Crystal record: Ni6TaSb (Cmmm)

This crystal was modelled from Ni3Sb (I4/mmm) by replacing 50% of the Sb by Bi in an ordered pattern, then replacing Bi by Ta.

r2SCAN: meta-GGA DFT (our DFT code), gave the structure
HSE06: hybrid DFT (our DFT code), relaxed for itself
PBEsol: plane-wave DFT (our DFT code), relaxed for itself
PET-OMat-S: machine-learned potential, relaxed for itself

Computing times, on virtual CPUs of a shared AMD EPYC server
Method | k-points | One run
r2SCAN (our DFT code) | 9×9×7 | 85 s on 1 CPU
r2SCAN (VASP) | 9×9×7 | not given
PBEsol (our DFT code) | 9×9×7 | 45 s on 1 CPU
r2SCAN (our DFT code, second run) | 9×9×7 | 49 s on 1 CPU
N12-SX (VASP) | 8×8×6 | not given
HSE06 (our DFT code) | 7×7×6 | 69 s on 6 CPUs
PET-OMat-S | n/a | under 1 s on 1 CPU
PBEsol+DMFT (w2dynamics) | 8×8×6 | not given
One run is the wall time to compute the 8-atom cell from scratch, at fixed geometry with those k-points, plus any analysis of its bands, orbitals and charges, which differs between methods. N12-SX (VASP) takes its exact exchange from every second k-point along each axis. DMFT's k-points and times are for primitive cells, which can have fewer atoms, and one run covers its bands and all the iterations of its loop.

The properties listed below are for a state with no moment on Ni. HSE06 tends to make a metal's bands too wide and its moments too large, so a GGA is often nearer to measurement. The density of states is a broadened average over interpolated bands, and can be 20% or more from the value at the Fermi level itself.

The crystal is orthorhombic (Cmmm). Its primitive cell in POSCAR format:
Ni6TaSb
1.0
-1.8263 1.8263 3.6662
1.8263 -1.8263 3.6662
3.6556 3.6556 0
Ni Ta Sb
6 1 1
Direct
0 0 0
0.5 0.5 0.5
0.5 0 0.2472
0 0.5 0.7528
0 0.5 0.2472
0.5 0 0.7528
0.5 0.5 0
0 0 0.5

Property | r2SCAN | HSE06 | PBEsol | PET-OMat-S
Formation energy (eV/atom) | −0.182 | −0.215 | −0.250 | −0.214
Volume per atom (Å³) | 12.24 | 12.17 | 12.13 | 12.57
Bulk modulus (GPa) | n/a | n/a | 219 | 190
Density of states at E_F (states/eV per atom) | 0.52 | 0.36 | 0.53 | n/a
Shear modulus (GPa) | n/a | n/a | 82 | 71
Debye temperature from elasticity (K) | n/a | n/a | 393 | 369
Highest phonon at Γ (cm⁻¹) | 270 | 267 | 272 | 260

It has no band gap in r2SCAN, and the states at the Fermi level are mainly Ni d. It has none in N12-SX or HSE06 either. VdW-DF2 in the program VASP disagrees on the volume per atom, giving 13.71 Å³. Dynamical mean-field theory (PBEsol+DMFT in w2dynamics; U = 8.5 eV and J = 0.93 eV on Ni d; a static U of 2 eV on Sb p) describes the paramagnet at 600 K. Such results depend on U and J, and some true Mott insulators stay metals. The paramagnet is a Fermi liquid. It has a mass enhancement of 1.3 and no large unscreened d moment.

At 0 K, r2SCAN finds no imaginary vibration at the zone centre.